Relaxed structures: Ta5Si3

In Ta5Si3, one Ta atom in 20 (8-fold site) was replaced by Sc, Nb or Mo. All runs used one cell of 32 atoms, in which the atoms and the lattice relaxed.

Ta5Si3 (P63/mcm), relaxed in PBEsol (VASP):
{"group": "P6_3/mcm", "cell": {"a": 7.467, "c": 5.222}, "sites": [["Si", "6g", 0, 0.3958, 0.75], ["Ta", "4d", "1/3", "2/3", 0], ["Ta", "6g", 0, 0.2453, 0.25]]}

Ta5Si3 (P63/mcm), relaxed in revTPSS (VASP):
{"group": "P6_3/mcm", "cell": {"a": 7.467, "c": 5.223}, "sites": [["Si", "6g", 0, 0.396, 0.75], ["Ta", "4d", "1/3", "2/3", 0], ["Ta", "6g", 0, 0.2455, 0.25]]}

Sc substituting for Ta (8-fold site) in Ta5Si3 (P63/mcm), 1 in 20, relaxed in PBEsol (VASP):
{"group": "P312", "cell": {"a": 7.474, "c": 10.458}, "sites": [["Sc", "1a", 0, 0, 0], ["Si", "6l", 0.3334, 0.0626, 0.3761], ["Si", "6l", 0.3345, 0.064, 0.8727], ["Ta", "1b", 0, 0, 0.5], ["Ta", "1e", "2/3", "1/3", 0], ["Ta", "1f", "2/3", "1/3", 0.5], ["Ta", "2g", 0, 0, 0.2503], ["Ta", "2i", "2/3", "1/3", 0.2509], ["Ta", "6l", 0.087, 0.4207, 0.6265], ["Ta", "6l", 0.0924, 0.4247, 0.1288]]}

Sc substituting for Ta (8-fold site) in Ta5Si3 (P63/mcm), 1 in 20, relaxed in revTPSS (VASP):
{"group": "P312", "cell": {"a": 7.476, "c": 10.464}, "sites": [["Sc", "1a", 0, 0, 0], ["Si", "6l", 0.3334, 0.063, 0.3762], ["Si", "6l", 0.3346, 0.0645, 0.8723], ["Ta", "1b", 0, 0, 0.5], ["Ta", "1e", "2/3", "1/3", 0], ["Ta", "1f", "2/3", "1/3", 0.5], ["Ta", "2g", 0, 0, 0.2507], ["Ta", "2i", "2/3", "1/3", 0.251], ["Ta", "6l", 0.0871, 0.4206, 0.6265], ["Ta", "6l", 0.0926, 0.425, 0.1285]]}

Nb substituting for Ta (8-fold site) in Ta5Si3 (P63/mcm), 1 in 20, relaxed in PBEsol (VASP):
{"group": "P312", "cell": {"a": 7.469, "c": 10.438}, "sites": [["Nb", "1a", 0, 0, 0], ["Si", "6l", 0.3332, 0.0624, 0.3749], ["Si", "6l", 0.3332, 0.0623, 0.8753], ["Ta", "1b", 0, 0, 0.5], ["Ta", "1e", "2/3", "1/3", 0], ["Ta", "1f", "2/3", "1/3", 0.5], ["Ta", "2g", 0, 0, 0.2494], ["Ta", "2i", "2/3", "1/3", 0.25], ["Ta", "6l", 0.0879, 0.4214, 0.6249], ["Ta", "6l", 0.0881, 0.4216, 0.1257]]}

Nb substituting for Ta (8-fold site) in Ta5Si3 (P63/mcm), 1 in 20, relaxed in revTPSS (VASP):
{"group": "P312", "cell": {"a": 7.47, "c": 10.448}, "sites": [["Nb", "1a", 0, 0, 0], ["Si", "6l", 0.3333, 0.0627, 0.375], ["Si", "6l", 0.3335, 0.0627, 0.8749], ["Ta", "1b", 0, 0, 0.5], ["Ta", "1e", "2/3", "1/3", 0], ["Ta", "1f", "2/3", "1/3", 0.5], ["Ta", "2g", 0, 0, 0.2499], ["Ta", "2i", "2/3", "1/3", 0.25], ["Ta", "6l", 0.0878, 0.4212, 0.6249], ["Ta", "6l", 0.0881, 0.4218, 0.1258]]}

Mo substituting for Ta (8-fold site) in Ta5Si3 (P63/mcm), 1 in 20, relaxed in PBEsol (VASP):
{"group": "P312", "cell": {"a": 7.459, "c": 10.405}, "sites": [["Mo", "1a", 0, 0, 0], ["Si", "6l", 0.3314, 0.0631, 0.8785], ["Si", "6l", 0.333, 0.0617, 0.3752], ["Ta", "1b", 0, 0, 0.5], ["Ta", "1e", "2/3", "1/3", 0], ["Ta", "1f", "2/3", "1/3", 0.5], ["Ta", "2g", 0, 0, 0.2481], ["Ta", "2i", "2/3", "1/3", 0.2497], ["Ta", "6l", 0.0867, 0.4202, 0.6265], ["Ta", "6l", 0.0901, 0.4249, 0.1261]]}

Mo substituting for Ta (8-fold site) in Ta5Si3 (P63/mcm), 1 in 20, relaxed in revTPSS (VASP):
{"group": "P312", "cell": {"a": 7.459, "c": 10.411}, "sites": [["Mo", "1a", 0, 0, 0], ["Si", "6l", 0.3317, 0.0633, 0.8782], ["Si", "6l", 0.3331, 0.0621, 0.3752], ["Ta", "1b", 0, 0, 0.5], ["Ta", "1e", "2/3", "1/3", 0], ["Ta", "1f", "2/3", "1/3", 0.5], ["Ta", "2g", 0, 0, 0.2483], ["Ta", "2i", "2/3", "1/3", 0.2497], ["Ta", "6l", 0.0868, 0.4202, 0.6264], ["Ta", "6l", 0.0896, 0.4244, 0.126]]}
